LaBi3Mo4N12 (C2)

LaBi3Mo4N12 was derived from YMoN3 (C2/c) by replacing 75% of the Y by Bi in an ordered pattern, then replacing Y by La.

HSE06: hybrid DFT (VASP), gave the structure
r2SCAN: meta-GGA DFT (VASP), relaxed for itself
PET-OMAD-S: machine-learned potential, relaxed for itself

Computing times, on virtual CPUs of a shared Intel Xeon server
Method | k-points | One run
HSE06 (VASP) | 2×2×2 | 11 min on 16 CPUs
r2SCAN (VASP) | 3×3×3 | 7.5 min on 2 CPUs
B3PW91 (VASP) | 2×2×2 | 6.6 min on 16 CPUs
PET-OMAD-S | n/a | under 1 s on 1 CPU
One run is the wall time to compute the 20-atom cell from scratch, at fixed geometry with those k-points, plus any analysis of its bands, orbitals and charges, which differs between methods. Semilocal runs correct the energies, forces and stresses of HSE06 (VASP) for a coarse k-mesh, and a single run's time leaves them out.

Spin-orbit coupling is left out of the properties listed below, though the crystal holds Bi. The HSE06 k-mesh is coarse, which can put its gap about 0.1 eV off.

The crystal is monoclinic (C2). Its primitive cell in extended XYZ format, in Å:
20
Lattice="5.4814 -5.1 0.1438 5.4814 5.1 0.1438 -2.0701 0 5.8735" pbc="T T T"
N 5.359 -3.725 4.04
N 3.583 3.803 2.157
N 2.498 -3.725 5.058
N 6.345 3.803 1.067
N 6.565 -2.344 1.017
N 2.419 2.362 5.135
N 3.362 -2.344 2.207
N 5.439 2.362 3.962
N 6.374 -0.252 3.203
N 2.395 0.293 2.911
N 1.483 -0.252 5.894
N 7.533 0.293 0.313
La 4.964 -4.153 1.612
Bi 3.929 3.858 4.549
Bi 4.964 2.15 1.612
Bi 3.929 -2.145 4.549
Mo 7.329 -0.923 1.711
Mo 1.557 0.932 4.462
Mo 2.599 -0.923 1.513
Mo 6.3 0.932 4.636

Property | HSE06 | r2SCAN | PET-OMAD-S
Band gap (eV) | 1.86 | 1.33 | n/a
Formation energy (eV/atom) | −0.122 | −0.286 | −0.185
Volume per atom (Å³) | 16.57 | 16.58 | 16.02
Harmonic-mean electron mass (m_e) | n/a | 1.256 | n/a
Harmonic-mean hole mass (m_e) | n/a | 1.05 | n/a

In HSE06 the valence edge is mainly N p.

At 0 K, PET-OMAD-S finds it unstable, with imaginary vibration at the zone centre (down to 54i cm⁻¹).